Monoclinic HfTi2VS8 from first principles

This crystal was built from HfTi2VO8 (P2/m; itself made from TiO2 by substitution) by replacing O by S.

Method
PBEsol: plane-wave DFT (VASP), gave the structure

Computing times, on virtual CPUs of a shared server
Method | k-points | Work | Runs | Total CPU time
PBEsol (VASP) | 6×8×3 or 6×9×3 | 3 cells of 12 atoms, relaxed | 27 | 11 h
This crystal was computed as one of a series. A total includes any relaxation, mostly from another method's geometry, and further runs for band edges, spin states, other properties or references, whose cells and meshes can differ.

The formation energy's elemental references include the S8 molecule. The density of states is a broadened average over interpolated bands, and can be 20% or more from the value at the Fermi level itself. The spins were started parallel, and another order may lie lower. A review of the runs doubts the density of states, as the average over energy may be far from the value at the Fermi level itself, and can even change the other way.

Structure
The crystal is monoclinic (P2/m). Its primitive cell in POSCAR format:
HfTi2VS8
1.0
5.357 0 -0.0162
0 3.3652 0
-0.0325 0 12.194
S Ti V Hf
8 2 1 1
Direct
0.7564 0.5 0.3372
0.7277 0 0.0838
0.2506 0 0.4265
0.2395 0.5 0.1827
0.7605 0.5 0.8173
0.7494 0 0.5735
0.2723 0 0.9162
0.2436 0.5 0.6628
0.4994 0 0.2575
0.5006 0 0.7425
0 0.5 0.5
0 0.5 0

Properties
Property | PBEsol
Formation energy (eV/atom) | −1.175
Spin moment per atom (μB) | 0.07
Volume per atom (Å³) | 18.32
Density of states within 0.4 eV of E_F (states/eV per atom) | 0.34

It has no band gap in PBEsol, and the states at the Fermi level are mainly V d and Ti d.